Relaxed structures: Y3Sc4N7

One point defect at a time was put into Y3Sc4N7: Y-on-Sc antisite (site 1 of 2); Y vacancy (site 1 of 2); Sc-on-Y antisite (site 2 of 2). The perfect cell has 42 atoms. Its lattice was held, and the atoms relaxed.

A neutral Y-on-Sc antisite (site 1 of 2) in Y3Sc4N7 (R-3m), 42-atom cell, relaxed in r2SCAN:
42
Lattice="0 5.7235 0 -4.9567 2.8618 0 0 -1.9078 18.8924" pbc="T T T"
Y 0 0 0.024
Y -1.652 2.862 0.024
Y -3.305 5.724 0.024
N -3.304 1.908 1.462
N 0 1.908 1.461
N -1.652 4.77 1.462
Y -1.652 0.954 2.899
Y -3.304 3.816 2.899
Y 0 3.816 2.899
N 0 0 4.331
N -1.652 2.862 4.331
N -3.305 5.724 4.331
Sc -3.304 1.908 5.606
Sc 0 1.908 5.604
Sc -1.652 4.77 5.606
N -1.652 0.954 6.874
N -3.305 3.816 6.874
N 0 3.815 6.874
Sc 0 0.005 8.143
Sc -1.648 2.859 8.143
Sc -3.309 5.721 8.143
N -3.305 1.908 9.413
N 0 1.908 9.417
N -1.652 4.77 9.413
Sc -1.67 0.944 10.682
Sc -3.286 3.805 10.682
Sc 0 3.837 10.682
N 0 -0.062 11.959
N -1.706 2.892 11.959
N -3.251 5.754 11.959
Sc -3.304 1.908 13.282
Y 0 1.908 13.268
Sc -1.652 4.77 13.282
N -1.694 0.93 14.608
N -3.263 3.792 14.608
N 0 3.863 14.608
Y 0 -0.003 16.042
Y -1.655 2.864 16.042
Y -3.302 5.725 16.042
N -3.304 1.908 17.48
N 0 1.908 17.482
N -1.652 4.77 17.48

A neutral Y-on-Sc antisite (site 1 of 2) in Y3Sc4N7 (R-3m), 42-atom cell, relaxed in PBEsol (doubtful: it relaxed to a cell whose proportions differ from the given one's by over 8%):
42
Lattice="0 5.6832 0 -4.9218 2.8416 0 0 -1.8945 18.7392" pbc="T T T"
Y 0 0 0.024
Y -1.641 2.841 0.024
Y -3.281 5.683 0.024
N -3.281 1.894 1.452
N 0 1.894 1.452
N -1.641 4.736 1.452
Y -1.641 0.947 2.878
Y -3.281 3.789 2.878
Y 0 3.789 2.878
N 0 -0.001 4.303
N -1.641 2.841 4.303
N -3.281 5.683 4.303
Sc -3.281 1.895 5.563
Sc 0 1.895 5.562
Sc -1.641 4.736 5.563
N -1.64 0.947 6.821
N -3.282 3.789 6.821
N 0 3.788 6.821
Sc 0 0.004 8.078
Sc -1.638 2.84 8.078
Sc -3.284 5.682 8.078
N -3.281 1.894 9.336
N 0 1.895 9.34
N -1.641 4.736 9.336
Sc -1.655 0.938 10.594
Sc -3.267 3.78 10.594
Sc 0 3.806 10.594
N 0 -0.059 11.856
N -1.691 2.872 11.857
N -3.23 5.713 11.857
Sc -3.281 1.894 13.172
Y 0 1.894 13.159
Sc -1.641 4.735 13.172
N -1.683 0.924 14.483
N -3.239 3.766 14.483
N 0 3.838 14.483
Y 0 -0.003 15.91
Y -1.643 2.842 15.91
Y -3.279 5.684 15.91
N -3.281 1.895 17.336
N 0 1.895 17.339
N -1.641 4.736 17.336

A neutral Y-on-Sc antisite (site 1 of 2) in Y3Sc4N7 (R-3m), 42-atom cell, relaxed in r2SCAN+D3(BJ):
42
Lattice="0 5.7051 0 -4.9407 2.8525 0 0 -1.9017 18.8157" pbc="T T T"
Y 0 0 0.024
Y -1.647 2.853 0.024
Y -3.294 5.705 0.024
N -3.294 1.902 1.457
N 0 1.902 1.457
N -1.647 4.754 1.457
Y -1.647 0.951 2.89
Y -3.294 3.803 2.89
Y 0 3.803 2.89
N 0 0 4.317
N -1.647 2.853 4.317
N -3.294 5.705 4.317
Sc -3.294 1.902 5.587
Sc 0 1.902 5.585
Sc -1.647 4.754 5.587
N -1.646 0.951 6.848
N -3.294 3.804 6.848
N 0 3.803 6.848
Sc 0 0.004 8.111
Sc -1.643 2.85 8.111
Sc -3.298 5.703 8.111
N -3.294 1.902 9.374
N 0 1.902 9.379
N -1.647 4.754 9.374
Sc -1.664 0.941 10.637
Sc -3.277 3.794 10.637
Sc 0 3.823 10.637
N 0 -0.061 11.908
N -1.7 2.883 11.908
N -3.241 5.736 11.908
Sc -3.294 1.902 13.225
Y 0 1.902 13.211
Sc -1.647 4.754 13.225
N -1.689 0.927 14.545
N -3.252 3.779 14.545
N 0 3.851 14.545
Y 0 -0.003 15.974
Y -1.649 2.854 15.974
Y -3.291 5.707 15.974
N -3.294 1.902 17.408
N 0 1.902 17.41
N -1.647 4.754 17.408

A neutral Y vacancy (site 1 of 2) in Y3Sc4N7 (R-3m), 42-atom cell, spin-polarized, relaxed in r2SCAN:
41
Lattice="0 5.7235 0 -4.9567 2.8618 0 0 -1.9078 18.8924" pbc="T T T"
Y -4.935 2.875 0.037
Y -1.674 2.875 0.037
Y -3.304 5.698 0.038
N -3.304 1.777 1.353
N -0.113 1.974 1.352
N -1.539 4.835 1.352
Y -1.652 0.954 2.918
Y 0 3.816 2.918
N -0.121 -0.07 4.446
N -1.532 2.792 4.446
N -3.304 5.863 4.445
Sc -3.304 1.957 5.549
Sc -4.914 4.745 5.55
Sc -1.695 4.745 5.55
N -3.304 3.815 6.904
N -1.652 0.953 6.971
N 0 3.815 6.971
Sc -0.015 -0.009 8.136
Sc -1.637 2.853 8.136
Sc -3.304 5.741 8.137
N -3.304 1.91 9.467
N -4.954 4.768 9.467
N -1.655 4.768 9.467
Sc -1.652 0.954 10.711
Sc -3.304 3.815 10.701
Sc 0 3.816 10.711
N -0.002 -0.001 12
N -1.65 2.861 12
N -3.304 5.724 12
Sc -3.304 1.908 13.276
Sc -4.956 4.769 13.27
Sc -1.653 4.769 13.27
N -1.653 0.955 14.548
N -3.304 3.815 14.547
N -4.956 6.678 14.548
Y -0.01 0.006 16.007
Y -1.643 2.867 16.007
Y -3.304 5.713 16.007
N -3.304 1.908 17.441
N 0 1.908 17.411
N -1.652 4.77 17.411

A neutral Y vacancy (site 1 of 2) in Y3Sc4N7 (R-3m), 42-atom cell, spin-polarized, relaxed in PBEsol (doubtful: it relaxed to a cell whose proportions differ from the given one's by over 8%):
41
Lattice="0 5.6832 0 -4.9218 2.8416 0 0 -1.8945 18.7392" pbc="T T T"
Y -4.895 2.858 0.046
Y -1.668 2.858 0.046
Y -3.281 5.652 0.047
N -0.121 1.965 1.349
N -1.519 4.806 1.349
N -3.281 7.438 1.349
Y -1.641 0.947 2.881
Y 0 3.789 2.881
N -0.121 -0.07 4.416
N -1.52 2.772 4.416
N -3.281 5.823 4.416
Sc -3.281 1.942 5.509
Sc -4.88 4.713 5.509
Sc -1.682 4.713 5.509
N -3.281 3.789 6.847
N -1.641 0.946 6.911
N 0 3.788 6.911
Sc -0.015 -0.009 8.073
Sc -1.626 2.833 8.073
Sc -3.281 5.7 8.074
N -3.281 1.897 9.386
N -4.919 4.734 9.385
N -1.643 4.734 9.385
Sc -1.641 0.947 10.624
Sc -3.281 3.788 10.614
Sc 0 3.789 10.624
N -0.002 -0.001 11.897
N -1.638 2.841 11.897
N -3.281 5.684 11.898
Sc -3.281 1.895 13.167
Sc -4.921 4.735 13.161
Sc -1.641 4.735 13.161
N -1.641 0.948 14.423
N -3.281 3.788 14.422
N -4.921 6.631 14.423
Y -0.009 0.005 15.879
Y -1.632 2.846 15.879
Y -3.281 5.674 15.879
N -3.281 1.895 17.286
N 0 1.895 17.27
N -1.64 4.737 17.27

A neutral Y vacancy (site 1 of 2) in Y3Sc4N7 (R-3m), 42-atom cell, spin-polarized, relaxed in r2SCAN+D3(BJ):
41
Lattice="0 5.7051 0 -4.9407 2.8525 0 0 -1.9017 18.8157" pbc="T T T"
Y -4.919 2.867 0.038
Y -1.669 2.867 0.038
Y -3.294 5.68 0.039
N -3.294 1.775 1.352
N -0.11 1.966 1.351
N -1.537 4.819 1.351
Y -1.646 0.95 2.908
Y -0.001 3.802 2.908
N -0.116 -0.068 4.429
N -1.53 2.784 4.429
N -3.294 5.839 4.428
Sc -3.294 1.95 5.53
Sc -4.898 4.729 5.53
Sc -1.689 4.729 5.53
N -1.647 0.95 6.941
N -3.294 3.802 6.878
N 0 3.802 6.941
Sc -0.015 -0.009 8.105
Sc -1.632 2.844 8.105
Sc -3.294 5.721 8.105
N -3.294 1.904 9.428
N -4.938 4.752 9.427
N -1.65 4.752 9.427
Sc -1.647 0.951 10.666
Sc -3.294 3.802 10.657
Sc 0 3.803 10.666
N -0.002 -0.001 11.948
N -1.645 2.852 11.948
N -3.294 5.706 11.948
Sc -3.294 1.903 13.219
Sc -4.94 4.754 13.214
Sc -1.647 4.754 13.214
N -1.648 0.952 14.485
N -3.294 3.803 14.484
N -4.94 6.657 14.485
Y -0.009 0.006 15.94
Y -1.638 2.859 15.94
Y -3.294 5.696 15.94
N 0 1.903 17.341
N -1.647 4.755 17.341
N -3.294 1.903 17.369

A neutral Sc-on-Y antisite (site 2 of 2) in Y3Sc4N7 (R-3m), 42-atom cell, relaxed in r2SCAN:
{"group": "C2/m", "cell": {"a": 5.724, "b": 9.913, "c": 18.989, "beta": 95.77}, "sites": [["N", "2d", 0, 0.5, 0.5], ["N", "4h", 0, 0.1667, 0.5], ["N", "4i", 0.0759, 0, 0.2275], ["N", "4i", 0.1506, 0.5, 0.926], ["N", "4i", 0.2121, 0, 0.6362], ["N", "8j", 0.0759, 0.3333, 0.2275], ["N", "8j", 0.1377, 0.1624, 0.926], ["N", "8j", 0.212, 0.3333, 0.6362], ["Sc", "2a", 0, 0, 0], ["Sc", "4i", 0.0679, 0.5, 0.7041], ["Sc", "4i", 0.144, 0, 0.4319], ["Sc", "8j", 0.0681, 0.1667, 0.7041], ["Sc", "8j", 0.144, 0.3333, 0.4319], ["Y", "4g", 0, 0.3333, 0], ["Y", "4i", 0.2179, 0.5, 0.1509], ["Y", "8j", 0.2165, 0.1662, 0.1509]]}

A neutral Sc-on-Y antisite (site 2 of 2) in Y3Sc4N7 (R-3m), 42-atom cell, relaxed in PBEsol (doubtful: it relaxed to a cell whose proportions differ from the given one's by over 8%):
{"group": "C2/m", "cell": {"a": 5.683, "b": 9.844, "c": 18.835, "beta": 95.77}, "sites": [["N", "2d", 0, 0.5, 0.5], ["N", "4h", 0, 0.1667, 0.5], ["N", "4i", 0.0758, 0, 0.2278], ["N", "4i", 0.1506, 0.5, 0.926], ["N", "4i", 0.2121, 0, 0.636], ["N", "8j", 0.0758, 0.3333, 0.2279], ["N", "8j", 0.1377, 0.1624, 0.926], ["N", "8j", 0.2121, 0.3333, 0.636], ["Sc", "2a", 0, 0, 0], ["Sc", "4i", 0.0679, 0.5, 0.704], ["Sc", "4i", 0.144, 0, 0.432], ["Sc", "8j", 0.0679, 0.1667, 0.704], ["Sc", "8j", 0.144, 0.3333, 0.432], ["Y", "4g", 0, 0.3333, 0], ["Y", "4i", 0.2177, 0.5, 0.151], ["Y", "8j", 0.2167, 0.1664, 0.151]]}

A neutral Sc-on-Y antisite (site 2 of 2) in Y3Sc4N7 (R-3m), 42-atom cell, relaxed in r2SCAN+D3(BJ):
{"group": "C2/m", "cell": {"a": 5.705, "b": 9.881, "c": 18.912, "beta": 95.77}, "sites": [["N", "2d", 0, 0.5, 0.5], ["N", "4h", 0, 0.1667, 0.5], ["N", "4i", 0.0759, 0, 0.2277], ["N", "4i", 0.1507, 0.5, 0.926], ["N", "4i", 0.212, 0, 0.6361], ["N", "8j", 0.0759, 0.3333, 0.2277], ["N", "8j", 0.1377, 0.1623, 0.926], ["N", "8j", 0.212, 0.3333, 0.6361], ["Sc", "2a", 0, 0, 0], ["Sc", "4i", 0.0679, 0.5, 0.704], ["Sc", "4i", 0.144, 0, 0.432], ["Sc", "8j", 0.068, 0.1667, 0.704], ["Sc", "8j", 0.144, 0.3333, 0.432], ["Y", "4g", 0, 0.3333, 0], ["Y", "4i", 0.2178, 0.5, 0.1511], ["Y", "8j", 0.2166, 0.1663, 0.1511]]}
